Relaxed structures: Ca5Ge3O11

In Ca5Ge3O11, one Ge atom in 6 (site 3 of 3) was replaced by Si or Bi. All runs used one cell of 38 atoms, in which the atoms and the lattice relaxed.

Si substituting for Ge (site 3 of 3) in Ca5Ge3O11 (P-1), 1 in 6, relaxed in HSE06:
38
Lattice="6.9735 -0.0024 -0.0018 1.509 6.8164 0.0056 1.0431 0.6967 10.9343" pbc="T T T"
Ca 5.354 2.057 0.01
Ca 3.121 4.751 0.062
Ge 1.772 1.446 0.175
O 5.4 4.382 0.36
O 7.464 2.158 1.145
O 3.654 6.826 1.132
O 7.424 5.882 1.375
O 4.596 1.79 2.31
O 2.847 3.981 2.35
Ca 5.397 6.391 2.571
Ca 0.366 0.35 2.666
Ca 7.518 3.888 2.66
Si 4.032 3.121 3.006
O 5.229 4.095 3.561
O 7.492 5.982 4.141
O 7.624 2.224 4.301
O 3.843 6.869 4.259
O 3.473 2.661 4.577
Ge 2.101 1.592 5.053
Ca 3.767 4.952 5.416
Ca 5.748 2.551 5.494
Ge 7.43 5.925 5.864
O 6.054 4.852 6.291
O 1.901 5.286 6.623
O 5.682 0.642 6.665
O 2.039 1.536 6.77
O 4.225 3.359 7.313
Ge 5.477 4.386 8.002
Ca 2.022 3.622 8.281
Ca 9.195 7.169 8.278
Ca 4.151 1.151 8.38
O 6.741 3.419 8.644
O 4.833 5.826 8.683
O 2.112 1.635 9.567
O 5.888 0.693 9.812
O 2.074 5.352 9.801
O 4.129 3.133 10.533
Ge 7.765 6.07 10.759

Si substituting for Ge (site 3 of 3) in Ca5Ge3O11 (P-1), 1 in 6, relaxed in PBEsol:
38
Lattice="6.9357 -0.005 -0.0052 1.4982 6.7781 -0.0008 1.0319 0.6835 10.8881" pbc="T T T"
Ca 5.337 2.028 0.005
Ca 3.084 4.737 0.06
Ge 1.771 1.45 0.172
O 5.344 4.34 0.378
O 7.418 2.165 1.145
O 3.643 6.784 1.131
O 7.402 5.854 1.361
O 4.587 1.759 2.279
O 2.823 3.965 2.316
Ca 5.373 6.342 2.55
Ca 0.373 0.361 2.656
Ca 7.479 3.876 2.65
Si 4.023 3.104 2.97
O 5.221 4.083 3.539
O 7.446 5.948 4.094
O 3.82 6.813 4.216
O 7.571 2.216 4.269
O 3.473 2.649 4.56
Ge 2.089 1.576 5.036
Ca 3.746 4.916 5.388
Ca 5.714 2.536 5.473
Ge 7.385 5.887 5.828
O 5.997 4.81 6.251
O 1.897 5.242 6.601
O 5.648 0.645 6.654
O 2.029 1.516 6.765
O 4.177 3.319 7.272
Ge 5.428 4.35 7.989
Ca 2.003 3.582 8.237
Ca 9.126 7.105 8.232
Ca 4.116 1.145 8.344
O 6.704 3.367 8.616
O 4.774 5.804 8.658
O 2.075 1.608 9.523
O 2.059 5.292 9.744
O 5.839 0.682 9.757
O 4.121 3.12 10.449
Ge 7.704 6.012 10.704

Si substituting for Ge (site 3 of 3) in Ca5Ge3O11 (P-1), 1 in 6, relaxed in r2SCAN:
38
Lattice="6.9515 -0.0027 -0.0064 1.5039 6.7971 0.0001 1.0326 0.6875 10.9122" pbc="T T T"
Ca 5.351 2.035 0.002
Ca 3.093 4.751 0.061
Ge 1.772 1.449 0.171
O 5.374 4.363 0.382
O 7.448 2.172 1.141
O 3.659 6.813 1.126
O 7.428 5.877 1.35
O 4.597 1.78 2.294
O 2.844 3.975 2.336
Ca 5.391 6.361 2.556
Ca 0.375 0.362 2.665
Ca 7.495 3.889 2.652
Si 4.032 3.113 2.989
O 5.227 4.088 3.549
O 7.46 5.97 4.115
O 3.834 6.847 4.234
O 7.605 2.227 4.286
O 3.475 2.65 4.564
Ge 2.101 1.585 5.046
Ca 3.75 4.934 5.399
Ca 5.732 2.544 5.486
Ge 7.395 5.904 5.841
O 6.017 4.835 6.272
O 1.885 5.257 6.608
O 5.656 0.637 6.66
O 2.037 1.521 6.766
O 4.193 3.34 7.288
Ge 5.441 4.367 7.991
Ca 9.146 7.129 8.246
Ca 2.008 3.593 8.258
Ca 4.12 1.152 8.362
O 6.706 3.385 8.619
O 4.788 5.809 8.665
O 2.069 1.61 9.559
O 5.846 0.677 9.785
O 2.05 5.31 9.771
O 4.114 3.12 10.474
Ge 7.725 6.037 10.73

Bi substituting for Ge (site 3 of 3) in Ca5Ge3O11 (P-1), 1 in 6, spin-polarized, relaxed in HSE06:
38
Lattice="6.9915 -0.0323 -0.0384 1.4836 6.9141 -0.0063 0.9853 0.6965 10.9829" pbc="T T T"
O 3.188 2.607 -0.007
Ge 1.829 1.52 0.214
O 5.33 4.423 0.331
O 7.551 2.224 1.128
O 3.671 6.966 1.098
O 7.462 5.808 1.282
O 5.083 1.35 2.203
Bi 3.912 3.011 2.607
Ca 5.369 6.325 2.576
Ca 0.306 0.299 2.675
Ca 7.5 3.927 2.706
O 2.695 4.715 2.776
O 5.356 4.102 3.559
O 7.376 6.058 4.128
O 7.656 2.217 4.338
O 3.827 6.97 4.274
O 3.487 2.577 4.715
Ge 2.087 1.556 5.133
Ca 3.557 4.948 5.176
Ca 5.725 2.568 5.473
Ge 7.319 5.982 5.841
O 5.928 4.919 6.284
O 1.79 5.349 6.597
O 5.653 0.607 6.672
O 1.977 1.491 6.859
O 4.132 3.362 7.41
Ge 5.376 4.447 7.979
Ca 1.919 3.669 8.217
Ca 9.097 7.192 8.223
Ca 4.061 1.1 8.294
O 6.664 3.488 8.621
O 4.743 5.882 8.703
O 2.159 1.756 9.62
O 5.828 0.651 9.82
O 1.941 5.413 9.774
Ge 7.666 6.097 10.748
Ca 6.484 2.73 10.845
Ca 4.04 5.68 10.935

Bi substituting for Ge (site 3 of 3) in Ca5Ge3O11 (P-1), 1 in 6, spin-polarized, relaxed in PBEsol:
38
Lattice="6.934 -0.0284 -0.0259 1.475 6.8906 -0.0198 0.9966 0.6691 10.9043" pbc="T T T"
O 3.2 2.615 -0.018
Ca 2.95 4.985 0.027
Ge 1.815 1.54 0.215
O 5.252 4.42 0.406
O 2.164 0.063 1.108
O 7.491 2.272 1.156
O 7.498 5.761 1.246
O 5.065 1.255 2.108
Bi 3.948 2.975 2.535
Ca 5.313 6.255 2.519
Ca 0.311 0.329 2.663
Ca 7.5 3.936 2.729
O 2.74 4.714 2.7
O 5.374 4.072 3.561
O 7.331 6.031 4.068
O 3.811 6.917 4.202
O 7.597 2.207 4.317
O 3.5 2.557 4.677
Ge 2.095 1.528 5.096
Ca 3.543 4.911 5.104
Ca 5.697 2.579 5.476
Ge 7.259 5.968 5.793
O 5.837 4.923 6.236
O 1.791 5.305 6.535
O 5.628 0.62 6.655
O 1.986 1.457 6.834
O 4.074 3.335 7.353
Ge 5.294 4.449 7.954
Ca 1.883 3.614 8.116
Ca 9.062 7.097 8.16
Ca 4.04 1.095 8.259
O 6.597 3.471 8.568
O 4.653 5.892 8.684
O 2.104 1.75 9.551
O 5.796 0.621 9.748
O 1.927 5.313 9.669
Ca 6.496 2.67 10.748
Ge 7.613 6.03 10.671

Bi substituting for Ge (site 3 of 3) in Ca5Ge3O11 (P-1), 1 in 6, spin-polarized, relaxed in r2SCAN:
38
Lattice="6.9539 -0.0337 -0.0252 1.474 6.9038 -0.0211 1.0002 0.6674 10.939" pbc="T T T"
Ca 2.963 4.98 0.017
Ge 1.816 1.538 0.203
O 5.28 4.434 0.4
O 2.176 0.073 1.098
O 7.533 2.269 1.154
O 7.512 5.772 1.243
O 5.079 1.277 2.139
Ca 5.322 6.259 2.523
Bi 3.937 2.969 2.572
Ca 0.318 0.326 2.672
Ca 7.513 3.94 2.734
O 2.755 4.723 2.71
O 5.373 4.061 3.565
O 7.345 6.041 4.098
O 3.82 6.937 4.227
O 7.636 2.207 4.338
O 3.5 2.553 4.697
Ge 2.103 1.529 5.115
Ca 3.563 4.92 5.148
Ca 5.719 2.573 5.497
Ge 7.275 5.975 5.815
O 5.863 4.937 6.263
O 1.778 5.314 6.551
O 5.639 0.606 6.674
O 1.991 1.454 6.843
O 4.084 3.359 7.366
Ge 5.308 4.455 7.966
Ca 1.883 3.616 8.145
Ca 9.088 7.105 8.193
Ca 4.059 1.106 8.3
O 6.596 3.469 8.574
O 4.674 5.891 8.696
O 2.088 1.74 9.593
O 1.916 5.318 9.708
O 5.816 0.606 9.794
Ge 7.638 6.039 10.709
Ca 6.51 2.679 10.78
O 4.192 3.261 10.864
